Crystal record: Ba5Zn3Cd3 (P-6m2)

Ba5Zn3Cd3 was built from Ba5Al6 (P-6m2) by replacing Al by Zn, then replacing 50% of the Zn by Cd in an ordered pattern.

We optimised the atoms and lattice with plane-wave r2SCAN in our DFT code, keeping the symmetry. We then ran the hybrid HSE06 (our DFT code) and the hybrid HSEsol+SOC (our DFT code) on the result. For comparison we relaxed it with PBEsol (our DFT code).

Computing times, on virtual CPUs of a shared AMD EPYC server
Method | k-points | One run
r2SCAN (our DFT code) | 6×6×3 | 75 s on 1 CPU
r2SCAN (VASP) | 6×6×3 | not given
PBEsol (our DFT code) | 6×6×3 | 38 s on 1 CPU
r2SCAN+D4 (VASP) | 6×6×3 | not given
HSE06 (our DFT code) | 6×6×3 | 56 s on 8 CPUs
HSEsol+SOC (our DFT code) | 6×6×3 | 4 min on 16 CPUs
One run is the wall time to compute the 11-atom cell from scratch, at fixed geometry with those k-points, plus any analysis of its bands, orbitals and charges, which differs between methods.

HSE06 tends to make a metal's bands too wide and its moments too large, so a GGA is often nearer to measurement. HSEsol+SOC tends to make a metal's bands too wide and its moments too large, so a GGA is often nearer to measurement. HSEsol is HSE06's screened hybrid on PBEsol in place of PBE. The density of states is a broadened average over interpolated bands, and can be 20% or more from the value at the Fermi level itself.

{"space_group": "P-6m2 (No. 187)", "abc_angstrom": [6.174, 6.174, 11.286], "angles": [90, 90, 120], "sites": [["Cd", "1a", 0, 0, 0], ["Cd", "2i", 0.6667, 0.3333, 0.3366], ["Zn", "3k", 0.0569, 0.5285, 0.5], ["Ba", "1e", 0.6667, 0.3333, 0], ["Ba", "2g", 0, 0, 0.3348], ["Ba", "2h", 0.3333, 0.6667, 0.1986]]}

At 0 K, the machine-learned potential PET-OMat-S finds no imaginary vibration in a supercell of 44 atoms. Its r2SCAN energy of mixing from Ba5Zn6 and Ba5Cd6 in the P-6m2 structure is −7 meV/atom.

Property | Method and value
Formation energy (eV/atom) | r2SCAN gives −0.244, PBEsol gives −0.209
Volume per atom (Å³) | r2SCAN gives 33.87, PBEsol gives 31.81
Density of states within 0.4 eV of E_F (states/eV per atom) | r2SCAN gives 0.87, HSE06 gives 0.77, PBEsol gives 0.88, HSEsol+SOC gives 0.77

It has no band gap in r2SCAN. It has none in HSE06 or HSEsol+SOC either. r2SCAN-L in the program VASP has no result, as it failed a test of convergence.